Relaxed structures: SiC

A uniaxial stress strained SiC along [001]. Positive strain is tensile. The atoms and the rest of the lattice relaxed, so that the only stress is the imposed one.

SiC (F-43m), -1% uniaxial strain along [001], relaxed in r2SCAN (VASP):
{"group": "I-4m2", "cell": {"a": 3.087, "c": 4.312}, "sites": [["C", "2a", 0, 0, 0], ["Si", "2c", 0, 0.5, 0.25]]}

SiC (F-43m), +1% uniaxial strain along [001], relaxed in r2SCAN (VASP):
{"group": "I-4m2", "cell": {"a": 3.072, "c": 4.399}, "sites": [["C", "2a", 0, 0, 0], ["Si", "2d", 0, 0.5, 0.75]]}

SiC (F-43m), +2% uniaxial strain along [001], relaxed in r2SCAN (VASP):
{"group": "I-4m2", "cell": {"a": 3.065, "c": 4.442}, "sites": [["C", "2a", 0, 0, 0], ["Si", "2d", 0, 0.5, 0.75]]}

SiC (F-43m), +2% uniaxial strain along [001], other dimensions held, relaxed in r2SCAN (VASP):
{"group": "I-4m2", "cell": {"a": 3.08, "c": 4.442}, "sites": [["C", "2a", 0, 0, 0], ["Si", "2d", 0, 0.5, 0.75]]}
